Relaxed structures: Zr2BN

Films of Zr2BN with (001) faces were cut to different thicknesses. Each has the bulk's composition, and bare surfaces. Indices refer to the conventional cell of the ordered crystal (Cmcm). The in-plane lattice was held at the bulk's, and all atoms relaxed.

The (001) surface of Zr2BN (Cmcm), 4.8 Å film, relaxed in r2SCAN:
12
Lattice="9.6861 -0.0094 0 -0.5829 3.3188 0 0 0 16.1809" pbc="T T F"
Zr 1.38 0.242 6.363
N 3.536 0.621 6.564
Zr 5.563 0.977 6.62
B 9.138 1.605 6.655
B 0.435 1.787 8.09
Zr 3.121 2.259 8.09
N 5.436 2.665 8.09
Zr 7.838 3.087 8.09
B 9.138 1.605 9.526
N 3.536 0.621 9.617
Zr 5.563 0.977 9.561
Zr 1.38 0.242 9.818

The (001) surface of Zr2BN (Cmcm), 4.8 Å film, relaxed in PBEsol:
12
Lattice="9.6405 -0.0001 0 -0.577 3.2851 0 0 0 16.1809" pbc="T T F"
Zr 1.383 0.243 6.379
N 3.516 0.617 6.566
Zr 5.544 0.974 6.632
B 9.084 1.595 6.66
B 0.423 1.768 8.09
Zr 3.122 2.242 8.09
N 5.422 2.646 8.09
Zr 7.794 3.062 8.09
Zr 5.544 0.974 9.549
B 9.084 1.595 9.521
N 3.516 0.617 9.615
Zr 1.383 0.243 9.802

The (001) surface of Zr2BN (Cmcm), 6.4 Å film, relaxed in r2SCAN:
16
Lattice="9.6861 -0.0094 0 -0.5829 3.3188 0 0 0 17.7713" pbc="T T F"
Zr 1.395 0.245 6.43
Zr 5.515 0.969 6.535
B 9.191 1.614 6.591
N 3.509 0.616 6.683
N 5.483 2.674 7.905
Zr 7.781 3.077 7.888
B 0.274 1.759 8.158
Zr 3.217 2.276 8.184
Zr 5.886 1.034 9.587
B 8.829 1.551 9.613
Zr 1.323 0.232 9.884
N 3.62 0.636 9.866
N 5.594 2.693 11.089
B -0.088 1.695 11.181
Zr 3.588 2.341 11.237
Zr 7.708 3.064 11.341

The (001) surface of Zr2BN (Cmcm), 6.4 Å film, relaxed in PBEsol:
16
Lattice="9.6405 -0.0001 0 -0.577 3.2851 0 0 0 17.7713" pbc="T T F"
Zr 1.398 0.246 6.448
Zr 5.506 0.967 6.562
B 9.132 1.604 6.602
N 3.497 0.614 6.683
N 5.471 2.654 7.921
Zr 7.739 3.052 7.911
B 0.266 1.74 8.155
Zr 3.22 2.259 8.176
Zr 5.844 1.026 9.595
B 8.798 1.545 9.616
Zr 1.325 0.233 9.86
N 3.592 0.631 9.85
N 5.567 2.671 11.089
B -0.069 1.681 11.169
Zr 3.557 2.318 11.209
Zr 7.665 3.039 11.324

The (001) surface of Zr2BN (Cmcm), 8.0 Å film, relaxed in r2SCAN:
20
Lattice="9.6861 -0.0094 0 -0.5829 3.3188 0 0 0 19.3617" pbc="T T F"
Zr 1.372 0.241 6.383
N 3.565 0.626 6.576
Zr 5.622 0.987 6.601
B 9.105 1.599 6.591
Zr 3.216 2.275 8.03
N 5.48 2.673 8.011
Zr 7.777 3.076 7.973
B 0.26 1.756 8.097
Zr 1.379 0.242 9.681
N 3.572 0.627 9.681
Zr 5.718 1.004 9.681
B 9.011 1.582 9.681
B 0.26 1.756 11.265
Zr 3.216 2.275 11.332
N 5.48 2.673 11.351
Zr 7.777 3.076 11.389
N 3.565 0.626 12.786
Zr 5.622 0.987 12.761
B 9.105 1.599 12.771
Zr 1.372 0.241 12.979

The (001) surface of Zr2BN (Cmcm), 8.0 Å film, relaxed in PBEsol:
20
Lattice="9.6405 -0.0001 0 -0.577 3.2851 0 0 0 19.3617" pbc="T T F"
Zr 1.376 0.242 6.414
N 3.542 0.622 6.585
Zr 5.605 0.984 6.638
B 9.045 1.589 6.609
Zr 3.22 2.259 8.039
N 5.471 2.654 8.031
Zr 7.736 3.052 8.004
B 0.251 1.737 8.104
Zr 1.377 0.242 9.681
N 3.544 0.622 9.681
Zr 5.681 0.998 9.681
B 8.975 1.576 9.681
B 0.251 1.737 11.257
Zr 3.22 2.259 11.323
N 5.471 2.654 11.331
Zr 7.736 3.052 11.357
Zr 5.605 0.984 12.724
N 3.542 0.622 12.777
B 9.045 1.589 12.753
Zr 1.376 0.242 12.948

The (001) surface of Zr2BN (Cmcm), 9.5 Å film, relaxed in r2SCAN:
24
Lattice="9.6861 -0.0094 0 -0.5829 3.3188 0 0 0 20.9522" pbc="T T F"
Zr 1.383 0.243 6.4
N 3.529 0.62 6.598
Zr 5.572 0.979 6.566
B 9.143 1.606 6.601
N 5.492 2.675 7.95
Zr 7.799 3.08 7.946
B 0.328 1.768 8.114
Zr 3.217 2.276 8.081
Zr 5.729 1.006 9.577
N 3.566 0.626 9.733
B 9.02 1.584 9.653
Zr 1.379 0.242 9.751
N 5.537 2.683 11.219
Zr 7.724 3.067 11.201
B 0.084 1.725 11.299
Zr 3.374 2.303 11.375
B 8.775 1.541 12.838
Zr 5.886 1.034 12.871
Zr 1.304 0.229 13.007
N 3.611 0.634 13.002
B -0.04 1.704 14.352
Zr 3.531 2.331 14.386
N 5.574 2.689 14.354
Zr 7.72 3.066 14.552

The (001) surface of Zr2BN (Cmcm), 9.5 Å film, relaxed in PBEsol:
24
Lattice="9.6405 -0.0001 0 -0.577 3.2851 0 0 0 20.9522" pbc="T T F"
Zr 1.389 0.244 6.43
N 3.516 0.617 6.617
Zr 5.56 0.976 6.6
B 9.087 1.596 6.626
N 5.473 2.654 7.978
Zr 7.758 3.056 7.978
B 0.317 1.749 8.126
Zr 3.216 2.258 8.098
Zr 5.701 1.001 9.594
N 3.548 0.623 9.736
B 8.98 1.577 9.659
Zr 1.376 0.242 9.755
N 5.516 2.662 11.217
Zr 7.687 3.043 11.197
B 0.084 1.708 11.293
Zr 3.363 2.284 11.359
B 8.746 1.536 12.826
Zr 5.848 1.027 12.854
Zr 1.305 0.229 12.975
N 3.591 0.631 12.974
B -0.024 1.689 14.327
N 5.548 2.668 14.335
Zr 3.503 2.309 14.353
Zr 7.675 3.041 14.522
